Computed properties of Mg3Rh2PtIn3 (P-62m)

The starting structure is a calculated one from the Alexandria database (agm004504013).

Method
Structure relaxed by r2SCAN in our DFT code. Relaxed separately: the hybrid HSE06 (our DFT code) and PBEsol (our DFT code).

Computing times, on virtual CPUs of a shared AMD EPYC server
Method | k-points | One run
r2SCAN (our DFT code) | 5×5×10 | 51 s on 1 CPU
PBEsol (our DFT code) | 5×5×10 | 30 s on 1 CPU
mBEEF (VASP) | 5×5×10 | not given
MS2 (GPAW) | 5×5×10 | not given
HSE06 (our DFT code) | 5×5×10 | 61 s on 6 CPUs
HISS (our DFT code) | 5×5×10 | 65 s on 6 CPUs
PBEsol+DMFT (w2dynamics) | 12×6×6 | not given
One run is the wall time to compute the 9-atom cell from scratch, at fixed geometry with those k-points, plus any analysis of its bands, orbitals and charges, which differs between methods. DMFT's k-points and times are for primitive cells, which can have fewer atoms, and one run covers its bands and all the iterations of its loop.

The resistivity is only the part that phonons cause in a perfect, ordered crystal, by the Boltzmann equation with harmonic phonons and no thermal expansion. In tests, half of 74 compounds measured 1.1 to 2 times r2SCAN's value, or 1.2 to 2.1 times PBEsol's, in part from their defects. A quarter measured more, carbides often several times as much, and a few about a third less than was computed. Spin-orbit coupling is left out, and can matter with Pt: in tests with Ta, W, Re, Ir and Pt, leaving it out put the resistivity 4 to 36% low. The mean over directions is the inverse of the mean conductivity, and is near a polycrystal's value. HSE06 tends to make a metal's bands too wide and its moments too large, so a GGA is often nearer to measurement.

Structure
The crystal is hexagonal (P-62m). Its primitive cell in extended XYZ format, in Å:
9
Lattice="7.5884 0 0 -3.7942 6.5717 0 0 0 3.1904" pbc="T T T"
Mg -2.737 4.741 0
Mg 5.475 0 0
Mg 1.057 1.83 0
Rh 3.794 2.191 0
Rh 0 4.381 0
In -1.46 2.529 1.595
In 2.92 0 1.595
In 2.334 4.043 1.595
Pt 0 0 1.595

Stability
At 0 K, r2SCAN finds no imaginary vibration in a supercell of 144 atoms.

Properties
Method | Formation energy (eV/atom) | Volume per atom (Å³) | Resistivity from phonons at 300 K (mean over directions), in μΩ cm | Bulk modulus (GPa)
r2SCAN | −0.517 | 17.68 | 19.5 | n/a
HSE06 | −0.593 | 17.65 | n/a | n/a
PBEsol | −0.456 | 17.41 | 17.9 | 107

It has no band gap in r2SCAN. It has none in HSE06 or HISS either. Local-orbital optB88-vdW in the program CP2K has no result, as it failed a test of convergence. Dynamical mean-field theory (PBEsol+DMFT in w2dynamics; U = 4.5 eV and J = 0.67 eV on Rh d) describes the paramagnet at 600 K. Such results depend on U and J. The paramagnet is a Fermi liquid. It has a mass enhancement of 1.1 and no large unscreened d moment.